Relaxed structures: WVS4

One point defect at a time was put into strained WVS4: S vacancy (next to 3 V); S-on-W antisite; V-on-W antisite. The perfect cell has 24 atoms. Its lattice was held, and the atoms relaxed.

WVS4 (Amm2), under -3% of biaxial strain in the (10-10) plane, spin-polarized, relaxed in PBE+D3(BJ):
{"group": "Amm2", "cell": {"a": 11.498, "b": 3.053, "c": 5.496}, "sites": [["S", "4c", 0.1284, 0, 0.3301], ["S", "4c", 0.3625, 0, 0.0033], ["V", "2a", 0, 0, 0.9991], ["W", "2b", 0.5, 0, 0.3342]]}

A neutral S vacancy (next to 3 V) in WVS4 (Amm2), under -3% of biaxial strain in the (10-10) plane, 24-atom cell, relaxed in PBE+D3(BJ):
23
Lattice="6.1055 0 0 3.0527 0 5.496 -3.0527 -11.4979 0" pbc="T T T"
W 1.526 -5.77 0.909
W 4.579 -5.758 0.908
S 4.579 -1.549 0.922
S 1.526 -10.006 0.952
S 1.526 -1.009 0.957
S 1.526 -7.344 2.73
S 4.579 -7.344 2.723
S 1.526 -4.179 2.72
S 4.579 -4.181 2.728
V 4.579 -0.035 2.746
V 7.632 -0.034 2.969
S 0.02 -10.009 3.67
S 3.033 -10.009 3.67
W 3.052 -5.761 3.656
W 6.106 -5.761 3.656
S 3.06 -1.555 3.693
S 6.098 -1.555 3.693
V 6.263 -0.024 5.398
V 9.001 -0.024 5.398
S 3.048 -7.346 5.475
S 6.11 -7.346 5.475
S 3.06 -4.18 5.479
S 6.099 -4.18 5.479

A neutral S-on-W antisite in WVS4 (Amm2), under -3% of biaxial strain in the (10-10) plane, 24-atom cell, spin-polarized, relaxed in PBE+D3(BJ):
24
Lattice="6.1055 0 0 3.0527 0 5.496 -3.0527 -11.4979 0" pbc="T T T"
V -0.026 -11.489 0.016
V 6.08 0.001 0.016
W 1.524 -5.744 0.846
S -1.557 -10.025 0.943
S 1.503 -10.01 0.941
S 1.503 -1.478 0.941
S 4.548 -1.463 0.943
S 5.129 -5.744 1.285
S 1.481 -7.322 2.702
S 1.481 -4.166 2.702
V 1.504 -11.488 2.76
S 4.494 -7.341 2.78
S 4.494 -4.147 2.78
V 7.609 -0.001 2.76
S -0.025 -10.019 3.69
S 3.032 -10.012 3.69
W 2.98 -5.744 3.662
W 6.045 -5.744 3.691
S 3.032 -1.476 3.69
S 6.08 -1.469 3.69
S 2.998 -7.331 5.442
S 6.062 -7.312 5.449
S 2.998 -4.157 5.442
S 6.062 -4.176 5.449

A neutral V-on-W antisite in WVS4 (Amm2), under -3% of biaxial strain in the (10-10) plane, 24-atom cell, spin-polarized, relaxed in PBE+D3(BJ):
{"group": "Fmm2", "cell": {"a": 6.105, "b": 22.996, "c": 10.992}, "sites": [["S", "8c", 0, 0.0671, 0.745], ["S", "8c", 0, 0.0685, 0.2483], ["S", "8c", 0, 0.1855, 0.0846], ["S", "8c", 0, 0.1858, 0.585], ["S", "16e", 0.2446, 0.0671, 0.5002], ["S", "16e", 0.2495, 0.1856, 0.8349], ["V", "4a", 0, 0, 0.5828], ["V", "8b", 0.25, 0.25, 0.0003], ["V", "8c", 0, 0.2499, 0.2503], ["W", "4a", 0, 0, 0.0829], ["W", "8d", 0.2498, 0, 0.8332]]}
